Crystal record: Pb4Sn3S5Se2 (R3m)

The starting structure is that of PbS (Fm-3m), with 2/7 of the S replaced by Se and 3/7 of the Pb replaced by Sn in one ordered arrangement.

We optimised the atoms and lattice with plane-wave PBE in VASP, keeping the symmetry. We then ran LAK (VASP) on the result. For comparison we relaxed it with the machine-learned potential PET-MAD-S 1.6.

Computing times, on virtual CPUs of a shared server
Method | k-points | One run
PBE (VASP) | 7×7×7 | 2.9 min on 8 CPUs
LAK (VASP) | 7×7×7 | 21 min on 4 CPUs
PET-MAD-S 1.6 | n/a | under 1 s on 1 CPU
One run is the wall time to compute the 14-atom cell from scratch, at fixed geometry with those k-points, plus any analysis of its bands, orbitals and charges, which differs between methods.

Spin-orbit coupling is left out of the properties listed below, though the crystal holds Pb. The formation energy's elemental references include the S8 molecule.

The crystal is trigonal (R3m). Its primitive cell in fractional coordinates:
a, b, c = 4.242, 4.242, 24.375 Å; α, β, γ = 94.99°, 94.99°, 60°
S 0.9288 0.9288 0.7865
S 0.2144 0.2144 0.6433
S 0.7848 0.7848 0.3544
S 0.0702 0.0702 0.2106
S 0.3585 0.3585 0.0756
Se 0.6451 0.6451 0.9354
Se 0.4981 0.4981 0.4944
Sn 0.0027 0.0027 0.0081
Sn 0.1405 0.1405 0.4216
Sn 0.7144 0.7144 0.1432
Pb 0.2859 0.2859 0.8577
Pb 0.5716 0.5716 0.7148
Pb 0.8573 0.8573 0.5719
Pb 0.4275 0.4275 0.2825

Property | PBE | PET-MAD-S 1.6 | LAK
Band gap (eV) | 0.02 | n/a | 0.52
Formation energy (eV/atom) | −0.487 | −0.577 | n/a
Volume per atom (Å³) | 27.00 | 26.68 | n/a

The PBE gap is so narrow that the bands may be crossed or inverted.

At 0 K, PET-MAD-S 1.6 finds it unstable, with imaginary vibration at the zone centre (down to 29i cm⁻¹).